SrMgAu2Ge2 (P-3m1)

The starting structure is a calculated one from the Alexandria database (agm004751696).

Our DFT code relaxed the cell in r2SCAN, with our DFT code's soft PAW datasets, plane waves to 500 eV, Gaussian smearing of 0.1 eV. A copy was also relaxed with PBEsol (our DFT code) and the machine-learned potential PET-MAD-S 1.6.

Computing times, on virtual CPUs of a shared AMD EPYC server
Method | k-points | One run
r2SCAN (our DFT code) | 9×9×5 | 40 s on 1 CPU
r2SCAN (VASP) | 9×9×5 | not given
PBEsol (our DFT code) | 9×9×5 | 27 s on 1 CPU
TM (VASP) | 9×9×5 | not given
r2SCAN+SOC (our DFT code) | 9×9×5 | 72 s on 1 CPU
HSE06 (our DFT code) | 9×9×5 | 46 s on 6 CPUs
PET-MAD-S 1.6 | n/a | under 1 s on 1 CPU
One run is the wall time to compute the 6-atom cell from scratch, at fixed geometry with those k-points, plus any analysis of its bands, orbitals and charges, which differs between methods.

The density of states is a broadened average over interpolated bands, and can be 20% or more from the value at the Fermi level itself.

data_SrMgAu2Ge2
_symmetry_space_group_name_H-M 'P-3m1'
_symmetry_Int_Tables_number 164
_cell_length_a 4.433
_cell_length_b 4.433
_cell_length_c 7.467
_cell_angle_alpha 90
_cell_angle_beta 90
_cell_angle_gamma 120
loop_
_atom_site_label
_atom_site_fract_x
_atom_site_fract_y
_atom_site_fract_z
Mg1 0 0 0.5
Ge1 0.6667 0.3333 0.2775
Sr1 0 0 0
Au1 0.3333 0.6667 0.3178

Property | r2SCAN | PBEsol | PET-MAD-S 1.6
Formation energy (eV/atom) | −0.550 | −0.555 | −0.542
Volume per atom (Å³) | 21.18 | 20.66 | 21.25
Bulk modulus (GPa) | n/a | 72 | 67
Density of states at E_F (states/eV per atom) | 0.35 | 0.35 | n/a
Shear modulus (GPa) | n/a | 36 | 24
Debye temperature from elasticity (K) | n/a | 245 | 202
Highest phonon at Γ (cm⁻¹) | n/a | 217 | 211

It has no band gap in r2SCAN. It has none in HSE06 either.

At 0 K, PBEsol finds no imaginary vibration at the zone centre.